Monoclinic Sr3Ca5N4Se from first principles

This crystal was modelled from Ca8N4Se (F-43m) by replacing 37.5% of the Ca by Sr in an ordered pattern.

How was it computed?
We optimised the atoms and lattice with plane-wave HSE06 in our DFT code, keeping the symmetry. For comparison we relaxed it with r2SCAN (our DFT code) and the machine-learned potential PET-OMat-S.

Computing times, on virtual CPUs of a shared Intel Xeon server
Method | k-points | One run
HSE06 (our DFT code) | 4×4×4 | 4.1 min on 4 CPUs
HSE06 (VASP) | 2×2×2 | not given
r2SCAN (our DFT code) | 4×4×4 | 2.8 min on 2 CPUs
r2SCAN+D3(BJ)-ATM (our DFT code) | 4×4×4 | 1.9 min on 2 CPUs
PET-OMat-S | n/a | 1.1 s on 1 CPU
One run is the wall time to compute the 13-atom cell from scratch, at fixed geometry with those k-points, plus any analysis of its bands, orbitals and charges, which differs between methods. Semilocal runs correct the energies, forces and stresses of HSE06 (VASP) for a coarse k-mesh, and a single run's time leaves them out.

Where are the atoms?
The crystal is monoclinic, Cm (No. 8), with a = 12.717 Å, b = 8.081 Å, c = 7.621 Å, β = 125.8°. Its sites are N 2a (0.6211, 0, 0.872), 4b (0.3733, 0.260, 0.378), 2a (0.6222, 0, 0.382); Ca 2a (0.8605, 0, 0.567), 4b (0.1437, 0.314, 0.148), 4b (0.1005, 0.299, 0.608); Sr 2a (0.8756, 0, 0.150), 2a (0.3637, 0, 0.154), 2a (0.3668, 0, 0.594); Se 2a (0.0547, 0, 0.011).

What does the calculation predict?
Property | Method and value
Band gap (eV) | HSE06 gives 0.73, r2SCAN gives 0.47
Formation energy (eV/atom) | HSE06 gives −0.833, r2SCAN gives −1.005, PET-OMat-S gives −0.874
Volume per atom (Å³) | HSE06 gives 24.45, r2SCAN gives 24.42, PET-OMat-S gives 24.61
Bulk modulus (GPa) | PET-OMat-S gives 43
Harmonic-mean electron mass (m_e) | r2SCAN gives 1.302
Harmonic-mean hole mass (m_e) | r2SCAN gives 0.67

In HSE06 the gap is indirect. PBEsol in our DFT code disagrees on the band gap, giving 0.22 eV. OFR2 in the program VASP has no result, as it failed a test of convergence.

What is known of its stability?
At 0 K, PBEsol in our DFT code finds no imaginary vibration at the zone centre.